Relaxed structures: SiC

Hydrostatic pressure was applied to SiC. The atoms and the lattice relaxed at each pressure.

SiC (Cmmm), relaxed in vdW-DF3-opt2 (Quantum ESPRESSO):
{"group": "Cmmm", "cell": {"a": 3.807, "b": 9.69, "c": 3.157}, "sites": [["C", "4i", 0, 0.0709, 0], ["Si", "4j", 0, 0.1767, 0.5]]}

SiC (Cmmm), at 2 GPa, relaxed in r2SCAN+D3(BJ) (VASP):
{"group": "Cmmm", "cell": {"a": 3.742, "b": 9.609, "c": 3.129}, "sites": [["C", "4i", 0, 0.0712, 0], ["Si", "4j", 0, 0.1764, 0.5]]}

SiC (Cmmm), at 2 GPa, relaxed in rev-vdW-DF2 (Quantum ESPRESSO):
{"group": "Cmmm", "cell": {"a": 3.763, "b": 9.669, "c": 3.147}, "sites": [["C", "4i", 0, 0.071, 0], ["Si", "4j", 0, 0.1765, 0.5]]}

SiC (Cmmm), at 2 GPa, relaxed in LDA (GPAW):
{"group": "Cmmm", "cell": {"a": 3.733, "b": 9.6, "c": 3.117}, "sites": [["C", "4i", 0, 0.0709, 0], ["Si", "4j", 0, 0.1765, 0.5]]}

SiC (Cmmm), at 2 GPa, relaxed in vdW-DF3-opt2 (Quantum ESPRESSO):
{"group": "Cmmm", "cell": {"a": 3.757, "b": 9.668, "c": 3.145}, "sites": [["C", "4i", 0, 0.071, 0], ["Si", "4j", 0, 0.1764, 0.5]]}

SiC (Cmmm), at 2 GPa, relaxed in HSE06+D3(BJ) (VASP):
{"group": "Cmmm", "cell": {"a": 3.729, "b": 9.563, "c": 3.118}, "sites": [["C", "4i", 0, 0.0709, 0], ["Si", "4j", 0, 0.1769, 0.5]]}

SiC (Cmmm), at 4 GPa, relaxed in r2SCAN+D3(BJ) (VASP):
{"group": "Cmmm", "cell": {"a": 3.699, "b": 9.591, "c": 3.119}, "sites": [["C", "4i", 0, 0.0712, 0], ["Si", "4j", 0, 0.1762, 0.5]]}

SiC (Cmmm), at 4 GPa, relaxed in rev-vdW-DF2 (Quantum ESPRESSO):
{"group": "Cmmm", "cell": {"a": 3.715, "b": 9.651, "c": 3.135}, "sites": [["C", "4i", 0, 0.071, 0], ["Si", "4j", 0, 0.1762, 0.5]]}

SiC (Cmmm), at 4 GPa, relaxed in LDA (GPAW):
{"group": "Cmmm", "cell": {"a": 3.684, "b": 9.584, "c": 3.107}, "sites": [["C", "4i", 0, 0.071, 0], ["Si", "4j", 0, 0.1761, 0.5]]}

SiC (Cmmm), at 4 GPa, relaxed in vdW-DF3-opt2 (Quantum ESPRESSO):
{"group": "Cmmm", "cell": {"a": 3.708, "b": 9.651, "c": 3.134}, "sites": [["C", "4i", 0, 0.071, 0], ["Si", "4j", 0, 0.1761, 0.5]]}

SiC (Cmmm), at 4 GPa, relaxed in HSE06+D3(BJ) (VASP):
{"group": "Cmmm", "cell": {"a": 3.696, "b": 9.541, "c": 3.108}, "sites": [["C", "4i", 0, 0.0709, 0], ["Si", "4j", 0, 0.1768, 0.5]]}

SiC (Cmmm), at 8 GPa, relaxed in r2SCAN+D3(BJ) (VASP):
{"group": "Cmmm", "cell": {"a": 3.615, "b": 9.565, "c": 3.099}, "sites": [["C", "4i", 0, 0.0713, 0], ["Si", "4j", 0, 0.1754, 0.5]]}

SiC (Cmmm), at 8 GPa, relaxed in rev-vdW-DF2 (Quantum ESPRESSO):
{"group": "Cmmm", "cell": {"a": 3.624, "b": 9.624, "c": 3.114}, "sites": [["C", "4i", 0, 0.0711, 0], ["Si", "4j", 0, 0.1754, 0.5]]}

SiC (Cmmm), at 8 GPa, relaxed in LDA (GPAW):
{"group": "Cmmm", "cell": {"a": 3.587, "b": 9.568, "c": 3.088}, "sites": [["C", "4i", 0, 0.071, 0], ["Si", "4j", 0, 0.1751, 0.5]]}

SiC (Cmmm), at 8 GPa, relaxed in vdW-DF3-opt2 (Quantum ESPRESSO):
{"group": "Cmmm", "cell": {"a": 3.62, "b": 9.623, "c": 3.113}, "sites": [["C", "4i", 0, 0.0711, 0], ["Si", "4j", 0, 0.1754, 0.5]]}

SiC (Cmmm), at 8 GPa, relaxed in HSE06+D3(BJ) (VASP):
{"group": "Cmmm", "cell": {"a": 3.644, "b": 9.49, "c": 3.091}, "sites": [["C", "4i", 0, 0.0709, 0], ["Si", "4j", 0, 0.1769, 0.5]]}
